Relaxed structures: In2Al4N3Sb3

In In2Al4N3Sb3, every Al atom was replaced by B, Sc or As. Each began in the structure of In2Al4N3Sb3, and the atoms and the lattice relaxed within its symmetry.

In2B4N3Sb3 (P3m1), unstable to distortion according to a learned potential, relaxed in rVV10:
{"group": "P3m1", "cell": {"a": 3.252, "c": 21.633}, "sites": [["B", "1a", 0, 0, 0.4565], ["B", "1a", 0, 0, 0.8314], ["B", "1c", "2/3", "1/3", 0.3914], ["B", "1c", "2/3", "1/3", 0.6708], ["In", "1a", 0, 0, 0.2351], ["In", "1c", "2/3", "1/3", 0.9526], ["N", "1a", 0, 0, 0.3848], ["N", "1a", 0, 0, 0.896], ["N", "1c", "2/3", "1/3", 0.462], ["Sb", "1a", 0, 0, 0.615], ["Sb", "1c", "2/3", "1/3", 0.0912], ["Sb", "1c", "2/3", "1/3", 0.7732]]}

In2Sc4N3Sb3 (P3m1), unstable to distortion according to a learned potential, relaxed in rVV10:
{"group": "P3m1", "cell": {"a": 3.503, "c": 25.149}, "sites": [["In", "1a", 0, 0, 0.2366], ["In", "1c", "2/3", "1/3", 0.9913], ["N", "1a", 0, 0, 0.3333], ["N", "1a", 0, 0, 0.9555], ["N", "1c", "2/3", "1/3", 0.4351], ["Sb", "1a", 0, 0, 0.5748], ["Sb", "1c", "2/3", "1/3", 0.1055], ["Sb", "1c", "2/3", "1/3", 0.7825], ["Sc", "1a", 0, 0, 0.4527], ["Sc", "1a", 0, 0, 0.8767], ["Sc", "1c", "2/3", "1/3", 0.3494], ["Sc", "1c", "2/3", "1/3", 0.6665]]}

In2As4N3Sb3 (P3m1), unstable to distortion according to a learned potential, relaxed in rVV10:
{"group": "P3m1", "cell": {"a": 3.287, "c": 28.367}, "sites": [["As", "1a", 0, 0, 0.4715], ["As", "1a", 0, 0, 0.8935], ["As", "1c", "2/3", "1/3", 0.3359], ["As", "1c", "2/3", "1/3", 0.6824], ["In", "1a", 0, 0, 0.217], ["In", "1c", "2/3", "1/3", 0.9979], ["N", "1a", 0, 0, 0.3039], ["N", "1a", 0, 0, 0.9583], ["N", "1c", "2/3", "1/3", 0.4455], ["Sb", "1a", 0, 0, 0.5769], ["Sb", "1c", "2/3", "1/3", 0.1], ["Sb", "1c", "2/3", "1/3", 0.7773]]}

In2Sc4N3Sb3 (P3m1), held on the lattice of In2Al4N3Sb3, relaxed in r2SCAN+rVV10:
{"group": "P3m1", "cell": {"a": 3.214, "c": 24.928}, "sites": [["In", "1a", 0, 0, 0.2294], ["In", "1c", "2/3", "1/3", 0.9972], ["N", "1a", 0, 0, 0.3182], ["N", "1a", 0, 0, 0.9576], ["N", "1c", "2/3", "1/3", 0.4317], ["Sb", "1a", 0, 0, 0.5768], ["Sb", "1c", "2/3", "1/3", 0.1084], ["Sb", "1c", "2/3", "1/3", 0.7841], ["Sc", "1a", 0, 0, 0.4607], ["Sc", "1a", 0, 0, 0.8792], ["Sc", "1c", "2/3", "1/3", 0.3467], ["Sc", "1c", "2/3", "1/3", 0.67]]}

In2Sc4N3Sb3 (P3m1), held on the lattice of In2Al4N3Sb3, relaxed in rVV10:
{"group": "P3m1", "cell": {"a": 3.309, "c": 25.076}, "sites": [["In", "1a", 0, 0, 0.2303], ["In", "1c", "2/3", "1/3", 0.9964], ["N", "1a", 0, 0, 0.322], ["N", "1a", 0, 0, 0.957], ["N", "1c", "2/3", "1/3", 0.4329], ["Sb", "1a", 0, 0, 0.5759], ["Sb", "1c", "2/3", "1/3", 0.109], ["Sb", "1c", "2/3", "1/3", 0.7831], ["Sc", "1a", 0, 0, 0.4588], ["Sc", "1a", 0, 0, 0.8787], ["Sc", "1c", "2/3", "1/3", 0.3473], ["Sc", "1c", "2/3", "1/3", 0.6688]]}
